Relaxed structures: Co3CuNi4

In Co3CuNi4, every Cu atom was replaced by Ru, Ag, Ir or Pt. Each began in the structure of Co3CuNi4, and the atoms and the lattice relaxed within its symmetry.

Co3CuNi4 (P4/mmm), spin-polarized, relaxed in r2SCAN (VASP):
{"group": "P4/mmm", "cell": {"a": 2.45, "c": 14.238}, "sites": [["Co", "1a", 0, 0, 0], ["Co", "2g", 0, 0, 0.2509], ["Cu", "1b", 0, 0, 0.5], ["Ni", "2h", 0.5, 0.5, 0.1253], ["Ni", "2h", 0.5, 0.5, 0.372]]}

Co3RuNi4 (P4/mmm), spin-polarized, relaxed in PBEsol (VASP):
{"group": "P4/mmm", "cell": {"a": 2.469, "c": 14.223}, "sites": [["Co", "1a", 0, 0, 0], ["Co", "2g", 0, 0, 0.2438], ["Ni", "2h", 0.5, 0.5, 0.1218], ["Ni", "2h", 0.5, 0.5, 0.3663], ["Ru", "1b", 0, 0, 0.5]]}

Co3AgNi4 (P4/mmm), spin-polarized, relaxed in PBEsol (VASP):
{"group": "P4/mmm", "cell": {"a": 2.509, "c": 14.223}, "sites": [["Ag", "1b", 0, 0, 0.5], ["Co", "1a", 0, 0, 0], ["Co", "2g", 0, 0, 0.2405], ["Ni", "2h", 0.5, 0.5, 0.1193], ["Ni", "2h", 0.5, 0.5, 0.3548]]}

Co3IrNi4 (P4/mmm), spin-polarized, relaxed in PBEsol (VASP):
{"group": "P4/mmm", "cell": {"a": 2.503, "c": 14.041}, "sites": [["Co", "1a", 0, 0, 0], ["Co", "2g", 0, 0, 0.2432], ["Ir", "1b", 0, 0, 0.5], ["Ni", "2h", 0.5, 0.5, 0.1215], ["Ni", "2h", 0.5, 0.5, 0.3649]]}

Co3PtNi4 (P4/mmm), spin-polarized, relaxed in r2SCAN (VASP):
{"group": "P4/mmm", "cell": {"a": 2.53, "c": 14.197}, "sites": [["Co", "1a", 0, 0, 0], ["Co", "2g", 0, 0, 0.2432], ["Ni", "2h", 0.5, 0.5, 0.1214], ["Ni", "2h", 0.5, 0.5, 0.3618], ["Pt", "1b", 0, 0, 0.5]]}

Co3AgNi4 (P4/mmm), held on the lattice of Co3CuNi4, spin-polarized, relaxed in r2SCAN (VASP):
{"group": "P4/mmm", "cell": {"a": 2.45, "c": 14.239}, "sites": [["Ag", "1b", 0, 0, 0.5], ["Co", "1a", 0, 0, 0], ["Co", "2g", 0, 0, 0.2412], ["Ni", "2h", 0.5, 0.5, 0.1203], ["Ni", "2h", 0.5, 0.5, 0.3567]]}

Co3AgNi4 (P4/mmm), held on the lattice of Co3CuNi4, spin-polarized, relaxed in PBEsol (VASP):
{"group": "P4/mmm", "cell": {"a": 2.444, "c": 14.047}, "sites": [["Ag", "1b", 0, 0, 0.5], ["Co", "1a", 0, 0, 0], ["Co", "2g", 0, 0, 0.2408], ["Ni", "2h", 0.5, 0.5, 0.1197], ["Ni", "2h", 0.5, 0.5, 0.3563]]}
